Relaxed structures: Fe5Al4Si

In Fe5Al4Si, every Fe atom was replaced by Cr, Co or Ni. Each began in the structure of Fe5Al4Si, and the atoms and the lattice relaxed within its symmetry.

Fe5Al4Si (P4/mmm), spin-polarized, relaxed in optB88-vdW (VASP):
{"group": "P4/mmm", "cell": {"a": 2.841, "c": 14.261}, "sites": [["Al", "2h", 0.5, 0.5, 0.1015], ["Al", "2h", 0.5, 0.5, 0.3039], ["Fe", "1a", 0, 0, 0], ["Fe", "2g", 0, 0, 0.203], ["Fe", "2g", 0, 0, 0.4083], ["Si", "1d", 0.5, 0.5, 0.5]]}

Cr5Al4Si (P4/mmm), spin-polarized, relaxed in r2SCAN (our DFT code):
{"group": "P4/mmm", "cell": {"a": 3.006, "c": 14.895}, "sites": [["Al", "2h", 0.5, 0.5, 0.1022], ["Al", "2h", 0.5, 0.5, 0.307], ["Cr", "1a", 0, 0, 0], ["Cr", "2g", 0, 0, 0.2051], ["Cr", "2g", 0, 0, 0.4091], ["Si", "1d", 0.5, 0.5, 0.5]]}

Ni5Al4Si (P4/mmm), relaxed in optB88-vdW (VASP):
{"group": "P4/mmm", "cell": {"a": 2.888, "c": 14.248}, "sites": [["Al", "2h", 0.5, 0.5, 0.1009], ["Al", "2h", 0.5, 0.5, 0.3013], ["Ni", "1a", 0, 0, 0], ["Ni", "2g", 0, 0, 0.2024], ["Ni", "2g", 0, 0, 0.4093], ["Si", "1d", 0.5, 0.5, 0.5]]}

Ni5Al4Si (P4/mmm), relaxed in r2SCAN (our DFT code):
{"group": "P4/mmm", "cell": {"a": 2.853, "c": 14.194}, "sites": [["Al", "2h", 0.5, 0.5, 0.1011], ["Al", "2h", 0.5, 0.5, 0.3019], ["Ni", "1a", 0, 0, 0], ["Ni", "2g", 0, 0, 0.2024], ["Ni", "2g", 0, 0, 0.4102], ["Si", "1d", 0.5, 0.5, 0.5]]}

Ni5Al4Si (P4/mmm), relaxed in HSE06 (our DFT code):
{"group": "P4/mmm", "cell": {"a": 2.866, "c": 14.07}, "sites": [["Al", "2h", 0.5, 0.5, 0.1012], ["Al", "2h", 0.5, 0.5, 0.3025], ["Ni", "1a", 0, 0, 0], ["Ni", "2g", 0, 0, 0.2033], ["Ni", "2g", 0, 0, 0.4097], ["Si", "1d", 0.5, 0.5, 0.5]]}
